Crystal record: GdBO3 (C2/c)

The starting structure is Materials Project mp-1194303.

VASP relaxed the atoms and the lattice in PBE+U, with PBE PAW potentials (B, O, Gd), a 520 eV cutoff, Gaussian smearing of 0.05 eV, U = 6 eV on Gd f and 4×4×3 k-points along the computed cell's own vectors. The spins are collinear and spin–orbit coupling is left out, so no moment has an orbital part. An atom's moment is the part within a sphere round it, so the atoms' moments needn't add up to the cell's. In a test, a search of spin orders like the one below ended with antiparallel spins for three in four known antiferromagnets, and with parallel ones for seven in eight ferromagnets.

Computing times, on virtual CPUs of a shared Intel Xeon server
Method | k-points | Work | Runs | Total CPU time
PBE+U (VASP) | 4×4×3 | 1 cell of 30 atoms, relaxed | 4 | 20 h
A total includes any relaxation, mostly from another method's geometry, and further runs for band edges, spin states, other properties or references, whose cells and meshes can differ.

The PBE+U formation energy is against the pure elements, each relaxed by the same method. It includes the fitted corrections of Wang et al. (2021) that the Materials Project uses: −0.687 eV for each O. In a test on known compounds, such values lay typically 0.05 eV per atom from measured enthalpies, and over 0.18 in one case of ten. It doesn't show whether the crystal is stable against other compounds.

The crystal is monoclinic, C2/c (No. 15), with a = 11.572 Å, b = 6.690 Å, c = 9.757 Å, β = 112.9°. These and the sites are of the conventional cell, and the computed one has 30 atoms.

Element | Site | Position | Spin moment in PBE+U (μB)
B | 8f | 0.1184, 0.0363, 0.7471 | 0.00
B | 4e | 0, 0.3205, 1/4 | 0.00
O | 8f | 0.1258, 0.0911, 0.6062 | −0.01
O | 8f | 0.2798, 0.4094, 0.1127 | −0.02
O | 8f | 0.0476, 0.4305, 0.3899 | −0.02
O | 8f | 0.1063, 0.1897, 0.2478 | −0.01
O | 4e | 0, 0.1313, 3/4 | −0.01
Gd | 4d | 1/4, 3/4, 0 | 6.84
Gd | 8f | 0.4141, 0.2430, 0.0007 | 6.84

Property | Method and value
Net spin moment of the 30-atom cell | PBE+U gives 42.00 μB
Formation energy | PBE+U gives −3.495 eV/atom
Volume | PBE+U gives 11.60 Å³ per atom

In PBE+U the state given has parallel spins, and a gap at the computed k-points. Its spins started with sizes of 7 μB on Gd. The crystal was first relaxed from a start with parallel spins, and two other patterns of signs were then tried at that geometry. The first state is the one given. The nearest other had antiparallel spins that cancel, and lay within 1 meV per atom of Gd of it, above or below. So small a difference leaves the true order open. The relaxation kept the symmetry of the atoms and their starting spins. Any distortions of under 0.02 Å were then averaged out.